Computed properties of VNbS4 (P2/m)

This crystal was derived from VNbO4 (P2/m; itself made from VO2 by substitution) by replacing O by S, then relaxing it anew from a structure of space group P2/m.

Method
Quantum ESPRESSO relaxed the cell in PBEsol, with GBRV 1.5 ultrasoft PBEsol pseudopotentials, cutoffs of 40 Ry for the orbitals and 320 Ry for the density, and Gaussian smearing of 0.1 eV. That geometry also served for r2SCAN (VASP) and PBE (VASP). A copy was also relaxed with the machine-learned potential PET-OMat-S.

Computing times, on virtual CPUs of a shared server
Method | k-points | One run
PBEsol (Quantum ESPRESSO) | 7×12×7 | 2.6 min on 8 CPUs
PBE (VASP) | 7×12×7 | not given
r2SCAN (VASP) | 7×12×7 | not given
PET-OMat-S | n/a | under 1 s on 1 CPU
One run is the wall time to compute the 6-atom cell from scratch, at fixed geometry with those k-points, plus any analysis of its bands, orbitals and charges, which differs between methods.

The cell's proportions changed by 25% as it relaxed. The density of states is a broadened average over interpolated bands, and can be 20% or more from the value at the Fermi level itself. The formation energy's elemental references include the S8 molecule. Bulk VNbS4 (P2/m) was computed with parallel spins. At its relaxed geometry under PBEsol, one antiparallel start ends within 15 meV per magnetic atom, so the true order is left open.

Structure
Monoclinic, P2/m (No. 10), with a = 5.298 Å, b = 3.229 Å, c = 6.042 Å, β = 90.4°
S 2n (0.232, 1/2, 0.355), 2m (0.718, 0, 0.163)
V 1g (1/2, 0, 1/2)
Nb 1b (0, 1/2, 0)

Properties
Property | Method and value
Formation energy (eV/atom) | PBEsol gives −0.919, PET-OMat-S gives −0.808
Spin moment per atom (μB) | PBEsol gives 0.16, r2SCAN gives 0.27, PBE gives 0.20
Volume per atom (Å³) | PBEsol gives 17.23, PET-OMat-S gives 18.54
Bulk modulus (GPa) | PET-OMat-S gives 55
Density of states at E_F (states/eV per atom) | PBEsol gives 0.66, r2SCAN gives 0.39, PBE gives 0.60

It has no band gap in PBEsol, and the states at the Fermi level are mainly V d and Nb d.

Stability
At 0 K, PET-OMat-S finds no imaginary vibration in a supercell of 24 atoms.